Relaxed structures: TaTi2PdSi4

In TaTi2PdSi4, every Pd atom was replaced by Co, Ru or Pt. Each began in the structure of TaTi2PdSi4, and the atoms and the lattice relaxed within its symmetry.

TaTi2PdSi4 (Pmmm), unstable to distortion according to a learned potential, relaxed in MS2 (VASP):
{"group": "Pmmm", "cell": {"a": 3.654, "b": 4.413, "c": 7.235}, "sites": [["Pd", "1d", 0.5, 0, 0.5], ["Si", "2q", 0, 0, 0.257], ["Si", "2t", 0.5, 0.5, 0.256], ["Ta", "1e", 0, 0.5, 0], ["Ti", "1b", 0.5, 0, 0], ["Ti", "1g", 0, 0.5, 0.5]]}

TaTi2PdSi4 (Pmmm), unstable to distortion according to a learned potential, relaxed in PBE (SIESTA):
{"group": "Pmmm", "cell": {"a": 3.693, "b": 4.44, "c": 7.327}, "sites": [["Pd", "1d", 0.5, 0, 0.5], ["Si", "2q", 0, 0, 0.2547], ["Si", "2t", 0.5, 0.5, 0.2555], ["Ta", "1e", 0, 0.5, 0], ["Ti", "1b", 0.5, 0, 0], ["Ti", "1g", 0, 0.5, 0.5]]}

TaTi2CoSi4 (Pmmm), unstable to distortion according to a learned potential, relaxed in MS2 (VASP):
{"group": "Pmmm", "cell": {"a": 3.571, "b": 4.397, "c": 7.068}, "sites": [["Co", "1d", 0.5, 0, 0.5], ["Si", "2q", 0, 0, 0.2735], ["Si", "2t", 0.5, 0.5, 0.2615], ["Ta", "1e", 0, 0.5, 0], ["Ti", "1b", 0.5, 0, 0], ["Ti", "1g", 0, 0.5, 0.5]]}

TaTi2CoSi4 (Pmmm), unstable to distortion according to a learned potential, relaxed in PBE (SIESTA):
{"group": "Pmmm", "cell": {"a": 3.618, "b": 4.381, "c": 7.17}, "sites": [["Co", "1d", 0.5, 0, 0.5], ["Si", "2q", 0, 0, 0.2721], ["Si", "2t", 0.5, 0.5, 0.2618], ["Ta", "1e", 0, 0.5, 0], ["Ti", "1b", 0.5, 0, 0], ["Ti", "1g", 0, 0.5, 0.5]]}

TaTi2RuSi4 (Pmmm), unstable to distortion according to a learned potential, relaxed in MS2 (VASP):
{"group": "Pmmm", "cell": {"a": 3.664, "b": 4.463, "c": 7.028}, "sites": [["Ru", "1d", 0.5, 0, 0.5], ["Si", "2q", 0, 0, 0.2613], ["Si", "2t", 0.5, 0.5, 0.2617], ["Ta", "1e", 0, 0.5, 0], ["Ti", "1b", 0.5, 0, 0], ["Ti", "1g", 0, 0.5, 0.5]]}

TaTi2RuSi4 (Pmmm), unstable to distortion according to a learned potential, relaxed in PBE (SIESTA):
{"group": "Pmmm", "cell": {"a": 3.71, "b": 4.49, "c": 7.085}, "sites": [["Ru", "1d", 0.5, 0, 0.5], ["Si", "2q", 0, 0, 0.261], ["Si", "2t", 0.5, 0.5, 0.2609], ["Ta", "1e", 0, 0.5, 0], ["Ti", "1b", 0.5, 0, 0], ["Ti", "1g", 0, 0.5, 0.5]]}

TaTi2PtSi4 (Pmmm), unstable to distortion according to a learned potential, relaxed in MS2 (VASP):
{"group": "Pmmm", "cell": {"a": 3.681, "b": 4.494, "c": 7.068}, "sites": [["Pt", "1d", 0.5, 0, 0.5], ["Si", "2q", 0, 0, 0.2592], ["Si", "2t", 0.5, 0.5, 0.2564], ["Ta", "1e", 0, 0.5, 0], ["Ti", "1b", 0.5, 0, 0], ["Ti", "1g", 0, 0.5, 0.5]]}

TaTi2PtSi4 (Pmmm), unstable to distortion according to a learned potential, relaxed in PBE (SIESTA):
{"group": "Pmmm", "cell": {"a": 3.718, "b": 4.537, "c": 7.152}, "sites": [["Pt", "1d", 0.5, 0, 0.5], ["Si", "2q", 0, 0, 0.2571], ["Si", "2t", 0.5, 0.5, 0.2555], ["Ta", "1e", 0, 0.5, 0], ["Ti", "1b", 0.5, 0, 0], ["Ti", "1g", 0, 0.5, 0.5]]}
